Crystal record: ErAuZn4 (F-43m)

ErAuZn4 was modelled from ErAuCu4 (F-43m) by replacing Cu by Zn.

Method
We optimised the atoms and lattice with plane-wave PBEsol in our DFT code, keeping the symmetry. For comparison we relaxed it with the hybrid HSE06 (our DFT code) and the machine-learned potential PET-OMat-S.

Computing times, on virtual CPUs of a shared AMD EPYC server
Method | k-points | One run
PBEsol (our DFT code) | 9×9×9 | 92 s on 1 CPU
r2SCAN (VASP) | 9×9×9 | not given
HSE06 (our DFT code) | 7×7×7 | 86 s on 16 CPUs
PET-OMat-S | n/a | under 1 s on 1 CPU
One run is the wall time to compute the 6-atom cell from scratch, at fixed geometry with those k-points, plus any analysis of its bands, orbitals and charges, which differs between methods.

A machine-learned potential finds that this structure, once disturbed, distorts and gains at least 70 meV per atom. PBEsol: Without U the 4f levels lie too near the Fermi level. HSE06: An open 4f shell can settle in one of several states, which need not be the lowest. HSE06 tends to make a metal's bands too wide and its moments too large, so a GGA is often nearer to measurement. The density of states is a broadened average over interpolated bands, and can be 20% or more from the value at the Fermi level itself. Bulk ErAuZn4 was computed with parallel spins. At its relaxed geometry under PBEsol, the lower of two antiparallel starts ends within 15 meV per magnetic atom, so the true order is left open.

Properties
Property | PBEsol | HSE06 | PET-OMat-S
Formation energy (eV/atom) | −0.290 | n/a | −0.260
Spin moment per atom (μB) | 0.40 | 0.53 | n/a
Volume per atom (Å³) | 16.44 | n/a | 17.26
Density of states at E_F (states/eV per atom) | 1.63 | 0.42 | n/a

It has no band gap in PBEsol, and the states at the Fermi level are mainly Er f. It has none in HSE06 either. All-electron PBEsol in the program FLEUR disagrees on the density of states at E_F, giving 3.18 states/eV per atom.

Stability
At 0 K, PET-OMat-S finds it unstable against strain.

Structure
The crystal is cubic (F-43m). Its primitive cell in POSCAR format:
ErAuZn4
1.0
0 3.6673 3.6673
3.6673 0 3.6673
3.6673 3.6673 0
Zn Er Au
4 1 1
Direct
0.3754 0.8737 0.3754
0.3754 0.3754 0.8737
0.3754 0.3754 0.3754
0.8737 0.3754 0.3754
0 0 0
0.75 0.75 0.75